Crystal record: B3Al3PSb5 (P3m1)

B3Al3PSb5 was built from Ga3Al3PSb5 (P3m1; itself made from AlSb by substitution) by replacing Ga by B.

The geometry is from LDA (VASP, 520 eV cutoff) under symmetry constraints. Values from the machine-learned potential PET-MAD-S 1.6 follow a separate relaxation.

Computing times, on virtual CPUs of a shared server
Method | k-points | One run
LDA (VASP) | 10×10×2 | 2.8 min on 1 CPU
LAK (VASP) | 10×10×2 | 11 min on 2 CPUs
PET-MAD-S 1.6 | n/a | under 1 s on 1 CPU
One run is the wall time to compute the 12-atom cell from scratch, at fixed geometry with those k-points, plus any analysis of its bands, orbitals and charges, which differs between methods.

The density of states is a broadened average over interpolated bands, and can be 20% or more from the value at the Fermi level itself. The formation energy's elemental references include orthorhombic P.

data_B3Al3PSb5
_symmetry_space_group_name_H-M 'P3m1'
_symmetry_Int_Tables_number 156
_cell_length_a 3.887
_cell_length_b 3.887
_cell_length_c 19.716
_cell_angle_alpha 90
_cell_angle_beta 90
_cell_angle_gamma 120
loop_
_atom_site_label
_atom_site_fract_x
_atom_site_fract_y
_atom_site_fract_z
Al1 0 0 0.0262
Al2 0 0 0.4872
Al3 0.6667 0.3333 0.8328
P1 0.3333 0.6667 0.0659
B1 0.3333 0.6667 0.1657
B2 0.6667 0.3333 0.3169
B3 0.3333 0.6667 0.6621
Sb1 0.6667 0.3333 0.2023
Sb2 0 0 0.3527
Sb3 0.3333 0.6667 0.5472
Sb4 0.6667 0.3333 0.6981
Sb5 0 0 0.8928

Formation energy (eV/atom): LDA gives 0.196, PET-MAD-S 1.6 gives 0.096
Volume per atom (Å³): LDA gives 21.50, PET-MAD-S 1.6 gives 22.02
Bulk modulus (GPa): PET-MAD-S 1.6 gives 72
Density of states within 0.4 eV of E_F (states/eV per atom): LDA gives 0.11

It has no band gap in LDA.

At 0 K, PET-MAD-S 1.6 finds no imaginary vibration in a supercell of 48 atoms. In LDA it is unstable against its elements.